Computed properties of LiSbTe2 (R3m)

LiSbTe2 was built from CuSbSe2 (R3m; itself made from CdSe by substitution) by replacing Se by Te, then replacing Cu by Li.

The geometry is from PBE (VASP, 520 eV cutoff) under symmetry constraints. Values from the machine-learned potential PET-OMat-S follow a separate relaxation.

Computing times, on virtual CPUs of a shared server
Method | k-points | One run
PBE (VASP) | 9×9×9 | 1.9 min on 1 CPU
PET-OMat-S | n/a | under 1 s on 1 CPU
One run is the wall time to compute the 4-atom cell from scratch, at fixed geometry with those k-points, plus any analysis of its bands, orbitals and charges, which differs between methods.

The cell's proportions changed by 35% as it relaxed. A machine-learned potential finds that this structure, once disturbed, distorts and gains at least 84 meV per atom. Spin-orbit coupling is left out of the properties listed below, though the crystal holds Te. In PBE, the conduction edge lies off the points of symmetry and was only roughly located, which at times puts the electron mass 10% or more off. In PBE, the valence edge lies off the points of symmetry and was only roughly located, which at times puts the hole mass 10% or more off.

Band gap (eV): PBE gives 0.38
Formation energy (eV/atom): PBE gives −0.346, PET-OMat-S gives −0.345
Volume per atom (Å³): PBE gives 36.91, PET-OMat-S gives 37.04
Harmonic-mean electron mass (m_e): PBE gives 0.360
Harmonic-mean hole mass (m_e): PBE gives 0.18

In PBE the gap is indirect; the valence edge is mainly Te p and Sb s; the conduction edge is mainly Sb p and Te p.

A sample of this composition has been made, with a cell that fits Fm-3m (Evain et al., 1992).

At 0 K, PET-OMat-S finds almost no stiffness against one strain.

data_LiSbTe2
_symmetry_space_group_name_H-M 'R3m'
_symmetry_Int_Tables_number 160
_cell_length_a 5.093
_cell_length_b 5.093
_cell_length_c 19.718
_cell_angle_alpha 90
_cell_angle_beta 90
_cell_angle_gamma 120
loop_
_atom_site_label
_atom_site_fract_x
_atom_site_fract_y
_atom_site_fract_z
Li1 0 0 0.5134
Te1 0 0 0.3674
Te2 0 0 0.8645
Sb1 0 0 0.0047

Li has 4 Te at 2.88 to 2.96 Å; Sb has 4 Te at 2.76 to 3.00 Å.